Relaxed structures: TiSnSe4

In TiSnSe4, one Ti atom in 4 was replaced by V, Ga or Bi. All runs used one cell of 24 atoms, in which the atoms and the lattice relaxed.

V substituting for Ti in TiSnSe4 (P3m1), 1 in 4, spin-polarized, relaxed in PBE+D3(BJ) (VASP):
{"group": "P3m1", "cell": {"a": 7.343, "c": 11.99}, "sites": [["Se", "1a", 0, 0, 0.2601], ["Se", "1b", "1/3", "2/3", 0.505], ["Se", "1b", "1/3", "2/3", 0.9843], ["Se", "1c", "2/3", "1/3", 0.7512], ["Se", "3d", 0.0005, 0.5002, 0.26], ["Se", "3d", 0.1659, 0.3318, 0.749], ["Se", "3d", 0.3269, 0.1635, 0.5051], ["Se", "3d", 0.3332, 0.1666, 0.9847], ["Sn", "1c", "2/3", "1/3", 0.1229], ["Sn", "3d", 0.1666, 0.3333, 0.1225], ["Ti", "3d", 0.5027, 0.0054, 0.6247], ["V", "1a", 0, 0, 0.6385]]}

Ga substituting for Ti in TiSnSe4 (P3m1), 1 in 4, relaxed in PBE+D3(BJ) (VASP):
{"group": "P3m1", "cell": {"a": 7.449, "c": 11.701}, "sites": [["Ga", "1a", 0, 0, 0.6101], ["Se", "1a", 0, 0, 0.2637], ["Se", "1b", "1/3", "2/3", 0.5043], ["Se", "1b", "1/3", "2/3", 0.9832], ["Se", "1c", "2/3", "1/3", 0.7532], ["Se", "3d", 0.0005, 0.5003, 0.2635], ["Se", "3d", 0.1666, 0.3332, 0.7477], ["Se", "3d", 0.3338, 0.1669, 0.984], ["Se", "3d", 0.3467, 0.1734, 0.503], ["Sn", "1c", "2/3", "1/3", 0.1245], ["Sn", "3d", 0.1668, 0.3336, 0.1241], ["Ti", "3d", 0.0042, 0.5021, 0.6313]]}

Bi substituting for Ti in TiSnSe4 (P3m1), 1 in 4, relaxed in PBE+D3(BJ) (VASP):
{"group": "P3m1", "cell": {"a": 7.576, "c": 11.704}, "sites": [["Bi", "1a", 0, 0, 0.619], ["Se", "1a", 0, 0, 0.2622], ["Se", "1b", "1/3", "2/3", 0.5049], ["Se", "1b", "1/3", "2/3", 0.9853], ["Se", "1c", "2/3", "1/3", 0.7513], ["Se", "3d", 0.0014, 0.5007, 0.2606], ["Se", "3d", 0.1804, 0.3609, 0.7537], ["Se", "3d", 0.3342, 0.1671, 0.9852], ["Se", "3d", 0.3688, 0.1844, 0.4986], ["Sn", "1c", "2/3", "1/3", 0.1241], ["Sn", "3d", 0.1662, 0.3324, 0.1235], ["Ti", "3d", 0.0014, 0.5007, 0.6295]]}
